Relaxed structures from a DFT study of vanadium (V, which isn't a vacancy) on Si's site in Si3N4 (P31c)

They can include metastable forms and reference structures, such as a clean host or a free molecule. Learned potentials proposed many of the starting structures, and made any amorphous part.

A periodic cell (N48Si35V, charge -1, atomic moments summing to 1.8 μB), relaxed in r2SCAN:
84
Lattice="3.8763 -6.7139 5.6197 -7.7525 0 5.6197 -3.8763 -6.7139 -5.6197" pbc="T T T"
N -3.88 -6.719 -3.982
N -2.659 -8.845 -2.615
N -6.33 -6.701 -2.596
N -2.629 -4.613 -2.591
N -1.627 -11.126 -1.3
N -5.073 -9.307 -1.304
N -8.793 -6.42 -1.29
N -1.029 -6.402 -1.275
N -1.169 -2.618 -1.277
Si -3.561 -8.441 -1.182
N -3.873 -6.737 -1.176
Si -5.502 -6.167 -1.156
Si -2.569 -5.604 -1.155
N -5.546 -4.445 -1.244
Si -1.355 -9.995 -0.003
Si -6.185 -9.599 -0.008
Si -8.001 -7.278 -0.013
Si -0.182 -7.257 -0.01
Si -5.244 -3.258 -0.009
Si -2.324 -2.889 -0.009
N -2.664 -8.945 0.133
N -6.377 -6.751 0.198
N -2.688 -4.567 0.212
N -1.16 -10.823 1.54
N -5.581 -9.024 1.532
N -8.798 -7.011 1.52
N -0.86 -6.925 1.502
N -5.04 -4.002 1.548
N -1.698 -2.313 1.518
Si 0.31 -11.731 1.644
Si -10.319 -7.839 1.634
Si -5.562 -7.276 1.632
N -4.044 -6.584 1.626
Si -3.607 -4.973 1.641
Si -1.633 -0.58 1.637
V -2.548 -7.798 1.706
N -3.879 -11.203 2.505
N -7.759 -4.47 2.499
N 0.023 -4.439 2.529
Si -4.095 -12.883 2.808
Si -2.294 -10.572 2.844
Si -5.219 -10.148 2.811
Si -7.996 -6.16 2.812
Si -0.164 -6.13 2.805
Si -6.19 -3.806 2.81
Si 1.6 -3.811 2.816
Si -9.113 -3.443 2.812
Si -1.356 -3.435 2.802
N -6.501 -11.314 3.021
N -6.376 -6.713 3.036
N 1.467 -6.677 3.027
N -2.631 -4.593 3.015
N -6.549 -2.126 3.05
N -2.625 -8.958 3.202
N -1.003 -6.384 4.331
N -5.564 -4.411 4.329
Si -6.436 -12.302 4.447
N -5.054 -9.339 4.353
N -3.853 -6.73 4.436
Si -5.486 -6.151 4.416
Si -2.548 -5.594 4.431
Si -3.569 -8.445 4.497
Si 2.271 -6.131 4.451
Si -7.448 -1.705 4.461
N -7.751 -8.955 5.307
N -0.012 -8.938 5.285
N -3.893 -2.25 5.302
Si -6.193 -9.607 5.626
Si -0.216 -7.254 5.606
Si -5.235 -3.289 5.612
N -6.537 -11.301 5.842
N -6.27 -6.759 5.802
N 1.429 -6.731 5.83
N -2.663 -4.58 5.822
N -6.513 -2.127 5.835
N -2.657 -8.839 5.891
N -1.018 -7.026 7.148
N -5.026 -4.096 7.144
N -5.569 -9.03 7.158
Si -2.551 -7.835 7.283
Si -5.492 -7.292 7.252
N -3.86 -6.71 7.269
Si -3.551 -5.011 7.252
N -3.863 -6.72 10.087

A periodic cell (N48Si35V, charge -3, atomic moments summing to 1.8 μB), relaxed in r2SCAN:
84
Lattice="3.8763 -6.7139 5.6197 -7.7525 0 5.6197 -3.8763 -6.7139 -5.6197" pbc="T T T"
N -3.875 -6.743 -3.974
N -2.656 -8.864 -2.593
N -6.337 -6.723 -2.59
N -2.619 -4.637 -2.591
N -1.629 -11.117 -1.299
N -5.083 -9.319 -1.32
N -8.776 -6.386 -1.286
N -1.027 -6.418 -1.266
N -1.166 -2.61 -1.278
N -3.855 -6.781 -1.183
N -5.471 -4.547 -1.231
Si -3.554 -8.478 -1.138
Si -5.489 -6.233 -1.128
Si -2.57 -5.623 -1.143
Si -6.256 -9.601 -0.068
Si -1.377 -9.994 0.027
Si -7.998 -7.279 -0.021
Si -0.22 -7.268 0.042
Si -2.332 -2.876 -0.014
N -2.702 -8.974 0.207
N -6.375 -6.796 0.213
N -2.665 -4.551 0.193
N -1.139 -10.877 1.525
N -5.768 -9.055 1.468
N -8.795 -7.039 1.526
N -0.934 -6.983 1.539
N -5.056 -3.933 1.474
N -1.681 -2.31 1.507
Si 0.326 -11.762 1.64
Si -10.319 -7.862 1.646
N -4.054 -6.539 1.553
Si -3.646 -4.932 1.592
Si -1.636 -0.581 1.643
Si -5.505 -7.35 1.669
V -2.735 -7.921 1.966
N -3.806 -11.144 2.521
N -7.761 -4.48 2.494
N 0.018 -4.452 2.502
Si -4.087 -12.827 2.808
Si -5.09 -9.973 2.783
Si -7.98 -6.18 2.819
Si -0.193 -6.156 2.788
Si -6.182 -3.787 2.754
Si 1.596 -3.825 2.809
Si -9.112 -3.451 2.821
Si -1.358 -3.442 2.783
Si -2.192 -10.601 2.888
N -6.423 -11.284 2.99
N -6.372 -6.743 3.043
N 1.462 -6.664 3.028
N -2.652 -4.572 2.986
N -6.557 -2.108 3.039
N -2.129 -9.043 3.531
Si -3.597 -8.468 4.306
N -1.001 -6.339 4.341
N -5.592 -4.411 4.303
Si -6.415 -12.26 4.415
N -5.069 -9.395 4.436
N -3.858 -6.706 4.413
Si -5.494 -6.156 4.413
Si 2.274 -6.119 4.448
Si -2.57 -5.584 4.401
Si -7.447 -1.689 4.45
N -3.95 -2.242 5.199
N -7.766 -8.964 5.342
N 0.009 -8.892 5.298
Si -1.443 -9.863 5.428
Si -0.217 -7.219 5.612
Si -5.257 -3.292 5.584
Si -6.206 -9.622 5.665
N -6.293 -6.747 5.816
N 1.439 -6.708 5.837
N -2.707 -4.572 5.779
N -6.538 -2.135 5.84
N -6.538 -11.318 5.851
N -2.736 -8.79 5.881
N -1.027 -6.977 7.147
N -5.02 -4.074 7.135
N -5.599 -9.023 7.197
Si -2.57 -7.816 7.252
Si -5.491 -7.28 7.253
N -3.87 -6.674 7.279
Si -3.519 -4.974 7.258
N -3.852 -6.698 10.079

A periodic cell (N48Si35V, charge -3, atomic moments summing to 3 μB), relaxed in r2SCAN:
84
Lattice="3.8763 -6.7139 5.6197 -7.7525 0 5.6197 -3.8763 -6.7139 -5.6197" pbc="T T T"
N -3.874 -6.733 -3.99
N -2.662 -8.864 -2.621
N -6.334 -6.734 -2.597
N -2.616 -4.633 -2.597
N -1.607 -11.121 -1.313
N -5.095 -9.31 -1.33
N -8.787 -6.398 -1.295
N -1.026 -6.413 -1.27
N -1.172 -2.604 -1.285
Si -3.555 -8.473 -1.167
N -3.857 -6.775 -1.206
N -5.476 -4.539 -1.247
Si -5.484 -6.223 -1.147
Si -2.569 -5.625 -1.146
Si -6.232 -9.595 -0.055
Si -1.382 -9.984 0.015
Si -8.009 -7.281 -0.025
Si -0.226 -7.262 0.048
Si -2.334 -2.878 -0.017
N -2.705 -8.991 0.141
N -6.391 -6.785 0.19
N -2.665 -4.551 0.188
N -1.139 -10.859 1.525
N -5.705 -9.033 1.486
N -8.798 -7.026 1.519
N -0.916 -6.983 1.538
N -4.07 -6.538 1.534
N -5.049 -3.931 1.477
N -1.676 -2.312 1.5
Si 0.323 -11.747 1.635
Si -10.32 -7.855 1.637
Si -5.531 -7.295 1.628
Si -3.647 -4.952 1.582
Si -1.631 -0.581 1.634
V -2.731 -8.018 1.971
N -3.821 -11.158 2.531
N -7.756 -4.471 2.495
N 0.017 -4.454 2.514
Si -4.074 -12.843 2.811
Si -5.136 -10.046 2.784
Si -7.989 -6.169 2.818
Si -0.195 -6.164 2.779
Si -6.173 -3.786 2.756
Si 1.592 -3.826 2.808
Si -9.113 -3.448 2.813
Si -1.363 -3.446 2.78
Si -2.215 -10.548 2.876
N -6.443 -11.28 2.994
N -6.379 -6.735 3.03
N 1.464 -6.666 3.029
N -2.656 -4.58 2.983
N -6.54 -2.108 3.071
N -2.184 -9.032 3.641
N -0.997 -6.341 4.344
N -5.578 -4.417 4.3
Si -6.422 -12.269 4.421
N -5.056 -9.353 4.393
N -3.853 -6.727 4.416
Si -5.494 -6.163 4.402
Si 2.276 -6.117 4.444
Si -2.562 -5.586 4.396
Si -3.561 -8.461 4.477
Si -7.451 -1.694 4.462
N -3.938 -2.247 5.232
N -7.763 -8.957 5.323
N 0.005 -8.891 5.302
Si -1.441 -9.874 5.44
Si -6.207 -9.603 5.642
Si -0.214 -7.217 5.612
Si -5.254 -3.297 5.585
N -6.527 -11.304 5.839
N -6.284 -6.753 5.803
N 1.439 -6.705 5.833
N -2.696 -4.573 5.786
N -6.532 -2.137 5.838
N -2.746 -8.82 5.973
N -5.026 -4.085 7.13
N -5.591 -9.021 7.18
N -1.023 -6.98 7.154
Si -3.533 -4.981 7.25
Si -2.556 -7.808 7.306
Si -5.498 -7.278 7.252
N -3.867 -6.677 7.287
N -3.851 -6.703 10.082

A periodic cell (N48Si35V, charge -2, atomic moments summing to 2.5 μB), relaxed in r2SCAN:
84
Lattice="3.8763 -6.7139 5.6197 -7.7525 0 5.6197 -3.8763 -6.7139 -5.6197" pbc="T T T"
N -3.883 -6.723 -3.987
N -2.659 -8.836 -2.623
N -6.331 -6.703 -2.593
N -2.625 -4.629 -2.581
N -1.596 -11.128 -1.303
N -5.09 -9.294 -1.31
N -8.798 -6.423 -1.297
N -1.025 -6.404 -1.28
N -1.171 -2.614 -1.283
Si -3.555 -8.454 -1.171
N -3.873 -6.753 -1.187
N -5.527 -4.47 -1.237
Si -5.494 -6.184 -1.142
Si -2.565 -5.628 -1.125
Si -1.377 -9.99 0.007
Si -6.19 -9.601 -0.013
Si -8.012 -7.287 -0.019
Si -0.187 -7.245 0.005
Si -5.26 -3.249 -0.023
Si -2.328 -2.886 -0.015
N -2.701 -9.004 0.118
N -6.396 -6.769 0.193
N -2.69 -4.554 0.212
N -1.154 -10.835 1.548
N -5.6 -9.029 1.531
N -8.803 -7.009 1.514
N -0.805 -6.872 1.492
N -5.028 -3.959 1.544
N -1.698 -2.313 1.513
Si -10.322 -7.842 1.629
Si -5.558 -7.273 1.627
N -4.088 -6.546 1.601
Si -3.619 -4.978 1.632
Si -1.636 -0.58 1.638
Si 0.312 -11.735 1.651
V -2.534 -7.793 1.728
N -3.873 -11.204 2.509
N -7.756 -4.467 2.495
N 0.035 -4.42 2.557
Si -4.093 -12.88 2.806
Si -5.21 -10.141 2.812
Si -8 -6.16 2.812
Si -0.153 -6.119 2.797
Si -6.183 -3.803 2.798
Si 1.61 -3.798 2.828
Si -9.119 -3.451 2.812
Si -1.357 -3.431 2.805
Si -2.288 -10.568 2.863
N -6.497 -11.313 3.015
N -6.391 -6.728 3.031
N 1.48 -6.662 3.028
N -2.634 -4.583 3.008
N -6.55 -2.125 3.057
N -2.597 -8.995 3.273
N -0.993 -6.372 4.333
N -5.568 -4.414 4.321
Si -6.434 -12.295 4.446
N -5.064 -9.334 4.357
N -3.845 -6.73 4.428
Si -5.479 -6.16 4.395
Si 2.282 -6.124 4.448
Si -2.545 -5.594 4.413
Si -3.564 -8.455 4.494
Si -7.45 -1.703 4.461
N -7.762 -8.954 5.322
N -0.016 -8.933 5.277
N -3.904 -2.258 5.294
Si -6.205 -9.598 5.625
Si -0.215 -7.25 5.603
Si -5.24 -3.298 5.609
N -6.537 -11.298 5.844
N -6.249 -6.776 5.779
N 1.433 -6.727 5.826
N -2.665 -4.585 5.816
N -6.517 -2.133 5.831
N -2.673 -8.836 5.909
N -1.018 -7.025 7.147
N -5.025 -4.097 7.145
N -5.576 -9.03 7.163
Si -5.499 -7.288 7.245
Si -3.55 -5.013 7.248
Si -2.552 -7.835 7.289
N -3.86 -6.712 7.271
N -3.855 -6.719 10.092

A periodic cell (N48Si35V, atomic moments summing to 0.9 μB), relaxed in r2SCAN:
84
Lattice="3.8763 -6.7139 5.6197 -7.7525 0 5.6197 -3.8763 -6.7139 -5.6197" pbc="T T T"
N -3.881 -6.716 -3.975
N -2.661 -8.845 -2.617
N -6.329 -6.691 -2.596
N -2.633 -4.605 -2.591
N -1.657 -11.124 -1.295
N -5.048 -9.324 -1.29
N -8.786 -6.409 -1.286
N -1.03 -6.403 -1.275
N -5.557 -4.423 -1.256
N -1.167 -2.621 -1.277
Si -3.568 -8.417 -1.209
N -3.878 -6.72 -1.164
Si -5.51 -6.15 -1.161
Si -2.564 -5.593 -1.162
Si -1.337 -10.009 -0.01
Si -6.184 -9.605 -0.007
Si -7.992 -7.271 -0.011
Si -0.182 -7.263 -0.024
Si -5.237 -3.265 0
Si -2.316 -2.888 -0.005
N -2.632 -8.879 0.139
N -6.358 -6.743 0.208
N -2.683 -4.575 0.218
N -1.161 -10.809 1.54
N -5.575 -9.031 1.533
N -8.79 -7.012 1.523
N -0.904 -6.972 1.512
N -5.041 -4.047 1.544
N -1.697 -2.315 1.528
Si 0.312 -11.73 1.644
Si -10.315 -7.834 1.627
Si -5.568 -7.296 1.641
N -3.989 -6.65 1.647
Si -3.587 -4.979 1.646
Si -1.634 -0.581 1.638
V -2.556 -7.821 1.667
N -3.881 -11.192 2.498
N -7.758 -4.47 2.498
N 0.014 -4.456 2.509
Si -4.097 -12.879 2.807
Si -2.302 -10.569 2.833
Si -5.231 -10.155 2.814
Si -7.991 -6.156 2.809
Si -0.176 -6.141 2.817
Si -6.189 -3.813 2.813
Si 1.59 -3.816 2.805
Si -9.111 -3.44 2.811
Si -1.352 -3.441 2.803
N -6.509 -11.314 3.026
N -6.361 -6.704 3.038
N 1.452 -6.688 3.028
N -2.629 -4.602 3.022
N -6.547 -2.13 3.042
N -2.64 -8.911 3.15
N -5.045 -9.338 4.349
N -1.011 -6.396 4.336
N -5.564 -4.404 4.334
Si -6.437 -12.306 4.449
N -3.863 -6.72 4.445
Si -5.494 -6.137 4.433
Si -2.549 -5.593 4.446
Si -3.575 -8.428 4.503
Si 2.263 -6.137 4.451
Si -7.445 -1.705 4.457
N -7.749 -8.957 5.297
N -0.009 -8.947 5.296
N -3.882 -2.243 5.302
Si -6.185 -9.61 5.625
Si -0.215 -7.26 5.615
Si -5.23 -3.28 5.613
N -6.548 -11.298 5.838
N -6.29 -6.748 5.816
N 1.427 -6.731 5.833
N -2.662 -4.58 5.831
N -6.509 -2.12 5.832
N -2.644 -8.834 5.877
N -1.022 -7.021 7.149
N -5.027 -4.094 7.145
N -5.57 -9.029 7.154
Si -2.552 -7.833 7.281
Si -5.495 -7.294 7.256
N -3.866 -6.713 7.266
Si -3.557 -5.013 7.256
N -3.868 -6.72 10.082

A periodic cell (N48Si35V, charge -5), relaxed in r2SCAN:
84
Lattice="3.8763 -6.7139 5.6197 -7.7525 0 5.6197 -3.8763 -6.7139 -5.6197" pbc="T T T"
N -3.867 -6.757 -3.972
N -2.679 -8.873 -2.617
N -6.37 -6.809 -2.584
N -2.647 -4.637 -2.602
N -1.648 -11.133 -1.328
N -5.08 -9.32 -1.307
N -8.811 -6.455 -1.277
N -1.064 -6.425 -1.268
N -5.551 -4.532 -1.341
N -1.172 -2.639 -1.281
N -3.895 -6.767 -1.185
Si -5.531 -6.202 -1.174
Si -3.551 -8.465 -1.135
Si -2.603 -5.625 -1.146
Si -1.393 -9.997 -0.004
Si -6.202 -9.59 -0.001
Si -8.001 -7.279 -0.006
Si -2.314 -2.903 0.015
Si -0.291 -7.293 0.072
N -2.667 -8.937 0.157
N -6.395 -6.738 0.211
N -2.679 -4.575 0.205
N -1.135 -10.977 1.412
N -5.072 -3.983 1.427
N -5.654 -8.976 1.491
N -8.802 -7.042 1.536
N -1.633 -2.324 1.51
Si 0.338 -11.775 1.593
Si -10.323 -7.873 1.637
Si -5.504 -7.25 1.637
N -0.984 -6.99 1.56
Si -3.663 -5.007 1.611
Si -1.634 -0.589 1.644
N -3.982 -6.631 1.655
V -2.575 -8.269 2.266
N -3.83 -11.284 2.472
N -7.79 -4.478 2.478
N 0.002 -4.468 2.505
Si -2.244 -10.494 2.709
Si -4.664 -9.776 2.714
Si -6.191 -3.794 2.702
Si -4.129 -12.905 2.819
Si -8.007 -6.171 2.829
Si -0.235 -6.176 2.796
Si 1.577 -3.836 2.795
Si -9.142 -3.451 2.799
Si -1.362 -3.447 2.802
N -6.491 -11.33 3.014
N -6.39 -6.696 3.038
N 1.425 -6.692 3.042
N -2.669 -4.554 2.996
N -6.588 -2.121 3.012
N -1.695 -8.97 3.638
Si -3.573 -8.268 4.331
N -5.649 -4.359 4.291
Si -6.434 -12.273 4.383
N -5.041 -9.287 4.386
N -0.991 -6.283 4.391
Si 2.259 -6.129 4.447
Si -2.588 -5.546 4.425
Si -7.457 -1.704 4.437
Si -5.564 -6.094 4.451
N -3.952 -6.552 4.58
Si -1.44 -9.816 5.273
N -7.767 -8.976 5.322
N -3.914 -2.245 5.269
N 0.055 -8.894 5.393
Si -6.187 -9.621 5.59
Si -0.223 -7.22 5.636
Si -5.248 -3.288 5.585
N -6.478 -11.327 5.83
N -2.739 -8.766 5.843
N -6.373 -6.726 5.827
N 1.435 -6.714 5.847
N -2.678 -4.546 5.827
N -6.523 -2.128 5.819
N -5.046 -4.092 7.119
N -5.619 -9.028 7.167
Si -2.609 -7.825 7.232
Si -5.538 -7.28 7.243
N -1.059 -7.029 7.156
N -3.914 -6.694 7.287
Si -3.522 -4.985 7.293
N -3.877 -6.727 10.104

A periodic cell (N48Si35V, charge -5, atomic moments summing to 1.8 μB), relaxed in r2SCAN:
84
Lattice="3.8763 -6.7139 5.6197 -7.7525 0 5.6197 -3.8763 -6.7139 -5.6197" pbc="T T T"
N -3.877 -6.748 -3.972
N -2.682 -8.873 -2.626
N -6.37 -6.775 -2.584
N -2.625 -4.643 -2.596
N -1.642 -11.13 -1.311
N -5.082 -9.326 -1.319
N -8.819 -6.448 -1.273
N -1.041 -6.425 -1.265
N -5.507 -4.501 -1.335
N -1.172 -2.631 -1.278
Si -3.557 -8.458 -1.162
N -3.887 -6.763 -1.209
Si -5.518 -6.171 -1.175
Si -2.587 -5.629 -1.144
Si -1.379 -9.982 0.005
Si -6.228 -9.607 -0.036
Si -8.004 -7.281 -0.016
Si -2.324 -2.888 0.004
N -2.651 -8.921 0.114
Si -0.251 -7.291 0.061
N -6.402 -6.733 0.191
N -2.66 -4.56 0.194
N -5.051 -3.947 1.448
N -1.127 -10.888 1.477
N -5.704 -8.99 1.456
N -8.795 -7.045 1.536
N -4.022 -6.566 1.546
N -1.649 -2.318 1.511
Si 0.32 -11.759 1.623
Si -10.324 -7.867 1.636
Si -5.506 -7.266 1.614
N -0.936 -7.007 1.554
Si -3.658 -4.965 1.584
Si -1.643 -0.581 1.652
V -2.735 -8.143 2.068
N -3.845 -11.237 2.516
N -7.764 -4.478 2.499
N 0.013 -4.469 2.503
Si -4.679 -9.711 2.685
Si -6.168 -3.789 2.724
Si -4.131 -12.867 2.83
Si -2.285 -10.396 2.75
Si -7.989 -6.176 2.828
Si -0.21 -6.18 2.786
Si 1.587 -3.835 2.803
Si -9.125 -3.457 2.81
Si -1.357 -3.454 2.79
N -6.518 -11.349 3.022
N -6.372 -6.721 3.027
N 1.447 -6.686 3.037
N -2.656 -4.574 2.984
N -6.552 -2.12 3.074
N -1.984 -8.916 3.777
N -5.592 -4.407 4.293
Si -6.443 -12.276 4.393
N -5.028 -9.363 4.412
Si -3.545 -8.432 4.41
N -3.858 -6.681 4.446
N -0.978 -6.299 4.373
Si -5.498 -6.155 4.414
Si 2.267 -6.128 4.449
Si -2.563 -5.569 4.411
Si -7.457 -1.707 4.465
N -3.931 -2.25 5.244
Si -1.476 -9.804 5.318
N -7.746 -8.975 5.308
N 0.037 -8.888 5.361
Si -6.184 -9.645 5.608
Si -0.219 -7.218 5.635
Si -5.248 -3.305 5.586
N -6.51 -11.338 5.846
N -6.314 -6.749 5.804
N 1.435 -6.704 5.848
N -2.707 -4.571 5.803
N -6.529 -2.147 5.839
N -2.797 -8.841 5.989
N -5.041 -4.095 7.125
N -5.625 -9.041 7.181
Si -5.522 -7.297 7.244
N -1.052 -7.012 7.159
Si -2.594 -7.827 7.291
N -3.906 -6.703 7.271
Si -3.526 -4.994 7.296
N -3.877 -6.735 10.115

A periodic cell (N48Si35V, charge -5, atomic moments summing to 3 μB), relaxed in r2SCAN:
84
Lattice="3.8763 -6.7139 5.6197 -7.7525 0 5.6197 -3.8763 -6.7139 -5.6197" pbc="T T T"
N -3.867 -6.75 -3.978
N -2.665 -8.882 -2.635
N -6.342 -6.761 -2.583
N -2.615 -4.647 -2.595
N -1.6 -11.132 -1.326
N -5.1 -9.312 -1.338
N -8.787 -6.405 -1.281
N -1.037 -6.425 -1.264
N -5.438 -4.572 -1.26
N -1.162 -2.615 -1.278
Si -3.555 -8.493 -1.173
N -3.854 -6.798 -1.203
Si -5.485 -6.237 -1.13
Si -2.581 -5.633 -1.137
Si -6.249 -9.609 -0.066
Si -1.383 -9.999 0.018
Si -7.998 -7.284 -0.022
Si -2.326 -2.879 -0.008
N -2.712 -9.028 0.117
Si -0.253 -7.278 0.075
N -6.39 -6.783 0.211
N -2.658 -4.549 0.188
N -1.122 -10.91 1.495
N -5.784 -9.039 1.464
N -8.796 -7.044 1.524
N -4.068 -6.516 1.533
N -5.062 -3.901 1.453
N -1.653 -2.316 1.501
Si 0.337 -11.771 1.627
Si -10.318 -7.868 1.631
N -0.959 -6.995 1.552
Si -3.673 -4.934 1.577
Si -1.631 -0.584 1.647
Si -5.497 -7.325 1.661
V -2.803 -8.105 2.047
N -3.783 -11.172 2.538
N -7.767 -4.481 2.487
N 0.012 -4.47 2.513
Si -6.182 -3.775 2.727
Si -4.086 -12.83 2.825
Si -2.175 -10.544 2.849
Si -4.91 -9.831 2.77
Si -7.987 -6.184 2.825
Si -0.225 -6.186 2.79
Si 1.594 -3.844 2.799
Si -9.117 -3.452 2.819
Si -1.366 -3.455 2.781
N -6.411 -11.283 2.984
N 1.448 -6.677 3.04
N -2.672 -4.558 2.978
N -6.565 -2.102 3.04
N -6.386 -6.743 3.051
N -2.012 -9.09 3.697
Si -3.563 -8.406 4.305
N -5.63 -4.394 4.294
Si -6.413 -12.246 4.391
N -0.99 -6.318 4.371
Si -5.533 -6.138 4.437
Si 2.277 -6.123 4.445
Si -2.595 -5.613 4.366
Si -7.447 -1.687 4.447
N -5.048 -9.368 4.467
N -3.929 -6.654 4.522
N -3.948 -2.246 5.196
Si -1.465 -9.808 5.326
N -7.766 -8.969 5.345
N 0.037 -8.872 5.33
Si -0.213 -7.206 5.63
Si -5.255 -3.294 5.573
Si -6.2 -9.619 5.657
N -6.515 -11.323 5.846
N -6.335 -6.732 5.837
N 1.449 -6.698 5.846
N -2.703 -4.575 5.763
N -6.532 -2.135 5.827
N -2.747 -8.752 5.908
N -5.023 -4.078 7.119
N -5.611 -9.021 7.206
N -1.025 -6.974 7.165
Si -2.576 -7.796 7.264
Si -5.505 -7.272 7.255
N -3.884 -6.663 7.31
Si -3.499 -4.964 7.261
N -3.851 -6.702 10.092

A periodic cell (N48Si35V, charge -4, atomic moments summing to 2.5 μB), relaxed in r2SCAN:
84
Lattice="3.8763 -6.7139 5.6197 -7.7525 0 5.6197 -3.8763 -6.7139 -5.6197" pbc="T T T"
N -3.875 -6.751 -3.976
N -2.659 -8.87 -2.609
N -6.343 -6.737 -2.59
N -2.616 -4.646 -2.589
N -1.607 -11.122 -1.304
N -5.098 -9.313 -1.334
N -8.79 -6.391 -1.288
N -1.029 -6.424 -1.264
N -5.442 -4.564 -1.251
N -1.161 -2.613 -1.274
Si -3.555 -8.491 -1.15
N -3.853 -6.796 -1.199
Si -5.484 -6.236 -1.136
Si -2.574 -5.634 -1.137
Si -6.254 -9.601 -0.069
Si -1.394 -9.993 0.032
Si -8.012 -7.281 -0.03
Si -2.325 -2.881 -0.007
Si -0.235 -7.266 0.067
N -2.727 -9.018 0.168
N -6.402 -6.776 0.196
N -2.663 -4.552 0.19
N -1.129 -10.884 1.524
N -5.76 -9.023 1.452
N -8.798 -7.038 1.522
N -0.943 -6.978 1.545
N -4.063 -6.537 1.516
N -5.05 -3.914 1.451
N -1.666 -2.314 1.506
Si 0.327 -11.77 1.64
Si -10.319 -7.868 1.641
Si -5.516 -7.306 1.63
Si -3.665 -4.948 1.576
Si -1.638 -0.583 1.644
V -2.771 -8.048 2.016
N -3.789 -11.15 2.536
N -7.759 -4.475 2.497
N 0.022 -4.456 2.519
Si -6.168 -3.78 2.728
Si -4.091 -12.82 2.814
Si -4.966 -9.854 2.78
Si -7.989 -6.176 2.822
Si -0.204 -6.167 2.78
Si 1.602 -3.83 2.813
Si -9.115 -3.453 2.826
Si -1.363 -3.453 2.782
Si -2.182 -10.563 2.883
N -6.414 -11.266 2.984
N -6.381 -6.739 3.03
N 1.459 -6.663 3.034
N -2.657 -4.58 2.973
N -6.552 -2.105 3.051
N -2.063 -9.053 3.668
Si -3.601 -8.49 4.338
N -0.994 -6.332 4.349
N -5.593 -4.413 4.288
Si -6.418 -12.24 4.394
N -3.858 -6.715 4.398
Si -5.494 -6.162 4.4
Si 2.282 -6.119 4.444
Si -2.571 -5.588 4.39
N -5.085 -9.389 4.478
Si -7.444 -1.687 4.452
N -3.955 -2.246 5.201
N 0.029 -8.882 5.324
Si -1.462 -9.821 5.355
N -7.778 -8.964 5.357
Si -0.214 -7.213 5.621
Si -5.257 -3.304 5.578
Si -6.226 -9.624 5.683
N -6.295 -6.749 5.804
N 1.444 -6.7 5.838
N -2.71 -4.573 5.774
N -6.533 -2.14 5.836
N -6.541 -11.324 5.853
N -2.764 -8.791 5.923
N -5.022 -4.077 7.131
N -5.617 -9.021 7.215
N -1.03 -6.971 7.153
Si -2.573 -7.809 7.266
Si -5.502 -7.275 7.251
N -3.877 -6.67 7.279
Si -3.507 -4.966 7.27
N -3.847 -6.7 10.083

A periodic cell (N48Si35V, charge -4, atomic moments summing to 3.5 μB), relaxed in r2SCAN:
84
Lattice="3.8763 -6.7139 5.6197 -7.7525 0 5.6197 -3.8763 -6.7139 -5.6197" pbc="T T T"
N -3.862 -6.742 -3.987
N -2.662 -8.875 -2.637
N -6.332 -6.764 -2.591
N -2.614 -4.638 -2.602
N -1.594 -11.128 -1.329
N -5.095 -9.306 -1.335
N -8.787 -6.41 -1.292
N -1.034 -6.416 -1.267
N -5.461 -4.555 -1.279
N -1.172 -2.608 -1.286
Si -3.55 -8.481 -1.178
N -3.854 -6.784 -1.201
Si -5.481 -6.225 -1.149
Si -2.576 -5.625 -1.142
Si -6.223 -9.599 -0.052
Si -1.379 -9.989 0.011
Si -8.003 -7.282 -0.021
Si -2.337 -2.881 -0.014
N -2.7 -9.009 0.108
Si -0.245 -7.272 0.061
N -6.389 -6.78 0.195
N -2.668 -4.553 0.19
N -1.125 -10.9 1.492
N -5.705 -9.028 1.489
N -8.795 -7.029 1.52
N -0.936 -6.994 1.544
N -5.063 -3.919 1.453
N -1.661 -2.316 1.495
Si 0.339 -11.758 1.621
Si -10.314 -7.862 1.631
Si -5.527 -7.286 1.64
N -4.067 -6.537 1.576
Si -3.666 -4.947 1.585
Si -1.622 -0.586 1.636
V -2.745 -8.094 2.03
N -3.811 -11.187 2.532
N -7.763 -4.471 2.488
N 0.01 -4.465 2.516
Si -6.178 -3.777 2.734
Si -4.067 -12.86 2.818
Si -2.207 -10.516 2.828
Si -5.097 -10.04 2.779
Si -7.994 -6.17 2.823
Si -0.219 -6.179 2.787
Si 1.59 -3.838 2.801
Si -9.116 -3.446 2.809
Si -1.367 -3.449 2.781
N -6.431 -11.277 2.989
N -6.39 -6.735 3.043
N 1.451 -6.675 3.036
N -2.673 -4.554 2.984
N -6.55 -2.104 3.065
N -2.117 -9.076 3.727
N -5.607 -4.397 4.293
Si -6.417 -12.268 4.412
N -5.037 -9.332 4.384
Si -3.538 -8.393 4.432
N -0.988 -6.322 4.368
Si -5.523 -6.138 4.427
Si 2.275 -6.119 4.443
Si -2.577 -5.603 4.369
N -3.909 -6.667 4.522
Si -7.452 -1.693 4.458
N -3.931 -2.247 5.233
N -7.757 -8.962 5.32
N 0.015 -8.882 5.313
Si -1.472 -9.838 5.366
Si -6.19 -9.596 5.627
Si -0.211 -7.212 5.622
Si -5.252 -3.292 5.577
N -6.501 -11.304 5.833
N -6.318 -6.74 5.822
N 1.448 -6.705 5.839
N -2.685 -4.571 5.779
N -6.527 -2.134 5.83
N -2.764 -8.787 5.969
N -5.025 -4.085 7.12
N -5.593 -9.017 7.178
N -1.023 -6.985 7.164
Si -3.524 -4.976 7.241
Si -2.566 -7.799 7.302
Si -5.506 -7.27 7.254
N -3.876 -6.666 7.317
N -3.85 -6.702 10.09
